Relaxed structures: Ti2NbMoSe8

In Ti2NbMoSe8, one Se atom in 32 (site 1 of 4) was replaced by S, Sb or Bi. All runs used one cell of 48 atoms, in which the atoms and the lattice relaxed.

Ti2NbMoSe8 (P1), relaxed in rVV10:
48
Lattice="-6.9678 0.0111 -6.037 -6.9672 0.0017 6.0363 1.7302 12.8093 3.0084" pbc="T T T"
Se -6.967 1.695 -3.998
Mo -10.452 0.011 -2.032
Mo -6.968 0.008 -2.032
Mo -3.484 0.005 -2.032
Se -6.974 4.781 -2.019
Se -3.49 4.778 -2.018
Se -6.973 8.047 -2.022
Se -3.489 8.044 -2.021
Se -1.741 1.648 -1.029
Se -8.708 1.654 -1.029
Se -5.224 1.651 -1.029
Ti -8.715 6.421 -1.014
Ti -5.231 6.418 -1.014
Se -5.239 11.134 -0.992
Nb -12.193 0.01 1.036
Nb -8.71 0.007 1.036
Nb -5.226 0.004 1.037
Nb -1.742 0.001 1.037
Se -12.199 4.784 0.996
Se -8.715 4.781 0.996
Se -5.231 4.778 0.997
Se -1.748 4.775 0.997
Se -8.715 8.047 1
Se -5.231 8.044 1
Se -1.747 8.041 1
Se -10.45 1.693 2.038
Se -6.967 1.69 2.038
Se -3.483 1.687 2.039
Ti -10.457 6.409 2.004
Ti -6.973 6.406 2.005
Ti -3.489 6.402 2.005
Ti -0.006 6.399 2.005
Se -10.465 11.176 1.977
Se -6.981 11.173 1.977
Se -3.497 11.17 1.977
Se -0.013 11.166 1.977
Mo -6.967 0.003 4.004
Se -6.973 4.776 4.018
Se -3.489 4.773 4.018
Se -6.973 8.043 4.015
Se -3.489 8.039 4.015
Se -5.224 1.646 5.008
Ti -8.715 6.416 5.023
Ti -5.231 6.413 5.023
Se -8.722 11.132 5.044
Se -5.238 11.129 5.044
Se -1.755 11.126 5.044
Se -5.23 8.039 7.037

Ti2NbMoSe8 (P1), relaxed in r2SCAN+D3(BJ):
48
Lattice="-6.8641 -0.0005 -5.9477 -6.8643 -0.0005 5.9478 1.7171 12.7377 2.9739" pbc="T T T"
Se -6.865 1.655 -3.939
Mo -10.297 -0.001 -2.005
Mo -6.865 -0.001 -2.006
Mo -3.432 0 -2.006
Se -6.865 4.759 -1.985
Se -3.433 4.759 -1.985
Se -6.862 7.973 -1.985
Se -3.43 7.974 -1.985
Se -8.581 1.611 -1.016
Se -5.149 1.611 -1.016
Se -1.717 1.612 -1.016
Ti -8.579 6.367 -0.993
Ti -5.147 6.367 -0.993
Se -5.147 11.082 -0.965
Nb -12.013 -0.001 1.027
Nb -8.581 -0.001 1.027
Nb -5.149 0 1.027
Nb -1.716 0 1.027
Se -12.013 4.763 0.989
Se -8.581 4.763 0.989
Se -5.149 4.763 0.989
Se -1.717 4.764 0.989
Se -8.578 7.978 0.988
Se -5.145 7.978 0.988
Se -1.713 7.978 0.988
Se -10.297 1.655 2.009
Se -6.865 1.655 2.009
Se -3.433 1.655 2.009
Ti -10.295 6.369 1.981
Ti -6.863 6.369 1.981
Ti -3.431 6.37 1.981
Ti 0.001 6.37 1.981
Se -10.296 11.125 1.957
Se -6.864 11.125 1.957
Se -3.431 11.126 1.957
Se 0.001 11.126 1.957
Mo -6.865 -0.001 3.942
Se -6.865 4.759 3.962
Se -3.433 4.759 3.962
Se -6.862 7.973 3.963
Se -3.43 7.974 3.963
Se -5.149 1.611 4.931
Ti -8.579 6.367 4.955
Ti -5.147 6.367 4.955
Se -8.579 11.081 4.983
Se -5.147 11.081 4.983
Se -1.715 11.082 4.982
Se -5.146 7.978 6.936

S substituting for Se (site 1 of 4) in Ti2NbMoSe8 (P1), 1 in 32, relaxed in rVV10:
48
Lattice="-6.957 0.0061 -6.0279 -6.9565 0.0019 6.0273 1.732 12.793 3.0095" pbc="T T T"
Se -6.956 1.701 -3.995
Mo -10.437 0.011 -2.029
Mo -6.957 0.009 -2.033
Mo -3.479 0.006 -2.033
Se -6.949 4.766 -2.017
Se -3.494 4.764 -2.018
Se -6.962 8.031 -2.03
Se -3.48 8.029 -2.029
Se -8.694 1.655 -1.029
Se -5.217 1.653 -1.028
Se -1.739 1.651 -1.029
Ti -8.695 6.416 -1.012
Ti -5.221 6.428 -1.008
Se -5.225 11.115 -0.986
Nb -12.174 0.014 1.035
Nb -8.699 0.008 1.035
Nb -5.218 0.005 1.034
Nb -1.738 0.005 1.036
Se -8.709 4.759 0.995
Se -5.221 4.77 0.998
Se -1.733 4.755 0.995
S -12.178 4.913 1
Se -8.704 8.021 1.006
Se -5.221 8.035 1.008
Se -1.737 8.017 1.006
Se -10.435 1.7 2.033
Se -6.956 1.692 2.034
Se -3.478 1.691 2.034
Ti 0.023 6.346 1.989
Ti -10.465 6.354 1.989
Ti -6.963 6.386 2.011
Ti -3.479 6.385 2.011
Se -10.443 11.158 1.981
Se -6.965 11.155 1.98
Se -3.487 11.152 1.979
Se -0.01 11.152 1.981
Mo -6.955 0.004 3.999
Se -6.963 4.75 4.026
Se -3.478 4.748 4.026
Se -6.949 8.014 4.021
Se -3.492 8.013 4.021
Se -5.217 1.655 5
Ti -5.221 6.344 5.05
Ti -8.703 6.414 5.015
Se -8.705 11.114 5.041
Se -5.227 11.112 5.042
Se -1.746 11.11 5.043
Se -5.221 8.053 7.027

S substituting for Se (site 1 of 4) in Ti2NbMoSe8 (P1), 1 in 32, relaxed in r2SCAN+D3(BJ):
48
Lattice="-6.8566 -0.0014 -5.939 -6.8563 0.0015 5.9388 1.7142 12.7255 2.9727" pbc="T T T"
Se -6.856 1.663 -3.935
Mo -10.286 0.003 -2.002
Mo -6.857 0.003 -2.006
Mo -3.429 0.003 -2.006
Se -6.847 4.748 -1.989
Se -3.437 4.748 -1.989
Se -6.856 7.961 -1.991
Se -3.428 7.961 -1.99
Se -8.57 1.616 -1.015
Se -5.143 1.615 -1.015
Se -1.716 1.616 -1.015
Ti -8.567 6.359 -0.994
Ti -5.142 6.371 -0.99
Se -5.142 11.07 -0.962
Nb -11.999 0.005 1.025
Nb -8.573 0.003 1.025
Nb -5.143 0.002 1.025
Nb -1.713 0.004 1.026
Se -8.581 4.746 0.987
Se -1.703 4.745 0.987
Se -5.142 4.751 0.988
S -11.998 4.901 0.989
Se -8.573 7.957 0.991
Se -5.142 7.966 0.995
Se -1.71 7.957 0.991
Se -10.286 1.665 2.004
Se -6.857 1.66 2.005
Se -3.429 1.66 2.005
Ti -10.307 6.336 1.964
Ti -6.858 6.348 1.984
Ti -3.425 6.348 1.984
Ti 0.024 6.335 1.965
Se -10.285 11.116 1.959
Se -6.856 11.115 1.958
Se -3.429 11.115 1.958
Se -0.002 11.116 1.958
Mo -6.856 0.004 3.937
Se -6.854 4.741 3.971
Se -3.429 4.741 3.97
Se -6.851 7.954 3.964
Se -3.433 7.954 3.964
Se -5.143 1.62 4.925
Ti -8.574 6.36 4.945
Ti -5.142 6.333 4.976
Se -8.572 11.071 4.977
Se -5.144 11.072 4.978
Se -1.714 11.072 4.979
Se -5.142 8.003 6.926

Sb substituting for Se (site 1 of 4) in Ti2NbMoSe8 (P1), 1 in 32, relaxed in rVV10:
48
Lattice="-6.9449 -0.0505 -6.0309 -6.9448 0.0491 6.0307 1.7374 13.1074 3.1218" pbc="T T T"
Se -6.965 1.596 -4.091
Sb -5.214 4.278 -3.705
Se -6.923 8.203 -1.883
Se -3.502 8.203 -1.883
Se -7.037 4.787 -1.774
Se -3.389 4.787 -1.775
Se -8.698 1.628 -1.109
Se -5.213 1.621 -1.098
Se -1.729 1.628 -1.107
Ti -5.213 6.465 -0.911
Ti -8.766 6.673 -0.92
Se -5.219 11.371 -0.929
Mo -8.684 13.073 1.022
Mo -5.211 13.077 1.037
Mo -1.738 13.077 1.041
Se -5.212 4.863 1.138
Se -8.79 4.961 1.089
Se -1.635 4.962 1.089
Se -5.213 8.15 1.055
Se -8.692 8.271 1.074
Se -1.733 8.274 1.074
Se -10.408 1.645 1.942
Se -6.943 1.693 1.952
Se -3.481 1.692 1.951
Se -10.423 11.417 2.025
Se -6.948 11.427 2.027
Se -3.477 11.43 2.033
Se 0.001 11.418 2.028
Ti -6.958 6.523 2.051
Ti -3.467 6.525 2.052
Ti -10.336 6.714 2.205
Ti -0.091 6.716 2.205
Se -7.039 8.411 3.972
Se -3.387 8.41 3.971
Nb -10.423 13.081 4.056
Nb -6.914 13.085 4.069
Nb -3.475 13.092 4.089
Nb -0.036 13.082 4.066
Se -6.879 5.052 4.179
Se -3.547 5.052 4.179
Ti -5.213 6.944 4.723
Se -5.213 1.684 4.913
Ti -8.604 6.724 5.112
Se -8.678 11.428 5.103
Se -5.203 11.407 5.107
Se -1.747 11.408 5.106
Se -5.213 7.962 6.997
Mo -5.214 13.126 7.054

Sb substituting for Se (site 1 of 4) in Ti2NbMoSe8 (P1), 1 in 32, relaxed in r2SCAN+D3(BJ):
48
Lattice="-6.8468 -0.0366 -5.9477 -6.8472 0.0363 5.9482 1.7117 12.9612 3.051" pbc="T T T"
Se -6.861 1.587 -4.026
Sb -5.136 4.203 -3.633
Se -6.835 8.1 -1.874
Se -3.445 8.1 -1.873
Se -6.932 4.744 -1.781
Se -3.348 4.744 -1.78
Se -8.575 1.599 -1.091
Se -5.139 1.597 -1.083
Se -1.704 1.598 -1.09
Ti -5.14 6.411 -0.916
Ti -8.64 6.593 -0.919
Se -5.146 11.271 -0.945
Se -5.141 8.067 1.019
Se -8.581 8.164 1.049
Se -1.698 8.165 1.049
Mo -8.563 12.934 0.979
Mo -5.137 12.942 0.991
Mo -1.717 12.941 0.994
Se -5.14 4.841 1.098
Se -8.661 4.916 1.057
Se -1.62 4.916 1.056
Se -10.266 1.622 1.924
Se -6.845 1.66 1.931
Se -3.432 1.659 1.932
Ti -6.861 6.476 2.008
Ti -3.419 6.477 2.007
Se -10.278 11.313 1.967
Se -6.85 11.324 1.968
Se -3.428 11.325 1.972
Se -0.002 11.316 1.969
Ti -10.203 6.609 2.157
Ti -0.077 6.608 2.157
Se -6.933 8.293 3.907
Se -3.347 8.292 3.906
Nb -10.277 12.94 3.981
Nb -6.823 12.945 3.991
Nb -3.427 12.95 4.005
Nb -0.032 12.942 3.989
Se -6.787 4.999 4.096
Se -3.494 4.999 4.095
Ti -5.14 6.84 4.667
Se -5.14 1.64 4.85
Ti -8.487 6.632 5.03
Se -8.558 11.313 5.004
Se -5.132 11.296 5.005
Se -1.722 11.296 5.005
Se -5.141 7.857 6.899
Mo -5.141 12.974 6.927

Bi substituting for Se (site 1 of 4) in Ti2NbMoSe8 (P1), 1 in 32, relaxed in rVV10:
48
Lattice="-6.9346 -0.0102 -6.0169 -6.9347 0.0068 6.0171 1.7367 13.0424 3.0266" pbc="T T T"
Se -6.931 1.632 -3.997
Se -6.897 4.905 -2.065
Se -3.499 4.904 -2.066
Se -6.919 8.224 -1.94
Se -3.477 8.224 -1.942
Se -8.662 1.639 -1.038
Se -5.203 1.646 -1.026
Se -1.743 1.643 -1.036
Ti -8.659 6.52 -0.994
Ti -5.197 6.484 -0.986
Se -5.211 11.32 -0.956
Bi -12.146 4.307 1.016
Se -5.197 4.823 1.013
Se -8.743 4.904 1.006
Se -1.654 4.906 1.005
Se -5.198 8.102 1.043
Se -8.605 8.211 0.995
Se -1.792 8.215 0.994
Mo -8.646 13.015 0.992
Mo -5.187 13.019 1.015
Mo -1.743 13.022 1.015
Se -10.41 1.641 2.019
Se -6.938 1.682 2.021
Se -3.465 1.68 2.024
Ti -6.922 6.454 2.033
Ti -3.473 6.457 2.035
Se -10.403 11.358 1.978
Se -6.927 11.36 1.995
Se -3.465 11.363 2.002
Se 0.001 11.364 1.993
Ti -10.326 6.773 2.063
Ti -0.071 6.781 2.063
Se -6.988 8.23 3.966
Se -3.409 8.232 3.967
Nb -10.401 12.98 4.042
Nb -6.918 13.023 4.035
Nb -3.465 13.034 4.049
Nb -0.012 13.023 4.034
Se -6.892 4.916 4.131
Se -3.505 4.919 4.131
Ti -5.198 6.807 4.931
Se -5.2 1.61 4.984
Ti -8.672 6.529 5.023
Se -8.652 11.331 5.061
Se -5.195 11.338 5.052
Se -1.736 11.337 5.05
Se -5.198 8.194 7.023
Mo -5.219 13.034 7.008
